CaFeOS (Pmmm)

CaFeOS was derived from CaCuOS (Pmmm; itself made from CaCuO2 by substitution) by replacing Cu by Fe.

How was it computed?
PBE: plane-wave DFT (VASP), gave the structure
MACE-MPA-0: machine-learned potential, relaxed for itself

Computing times, on virtual CPUs of a shared server
Method | k-points | One run
PBE (VASP) | 11×9×10 | 4.5 min on 1 CPU
MACE-MPA-0 | n/a | under 1 s on 1 CPU
One run is the wall time to compute the 4-atom cell from scratch, at fixed geometry with those k-points, plus any analysis of its bands, orbitals and charges, which differs between methods.

A machine-learned potential finds that this structure, once disturbed, distorts and gains at least 248 meV per atom. The density of states is a broadened average over interpolated bands, and can be 20% or more from the value at the Fermi level itself. The formation energy's elemental references include the S8 molecule. The Fermi velocity is from interpolated bands, which at times puts it 10 to 20% too low. Bulk CaFeOS was computed with parallel spins. At its relaxed geometry under PBE, the lower of two antiparallel starts ends about 65 meV per magnetic atom higher, and no other order was tried.

Where are the atoms?
The crystal is orthorhombic (Pmmm). Its primitive cell in fractional coordinates:
a, b, c = 3.783, 4.594, 3.884 Å; α, β, γ = 90°, 90°, 90°
O 0 0 0.5
S 0 0.5 0
Ca 0.5 0.5 0.5
Fe 0 0 0

What does the calculation predict?
Property | PBE | MACE-MPA-0
Formation energy (eV/atom) | −1.315 | n/a
Spin moment per atom (μB) | 0.79 | n/a
Volume per atom (Å³) | 16.87 | 18.32
Density of states at E_F (states/eV per atom) | 0.49 | n/a
Mean Fermi velocity (10⁵ m/s) | 3.3 | n/a

It has no band gap in PBE, and the states at the Fermi level are mainly Fe d.

What is known of its stability?
At 0 K, MACE-MPA-0 finds it unstable, with imaginary vibration at the zone centre (down to 181i cm⁻¹).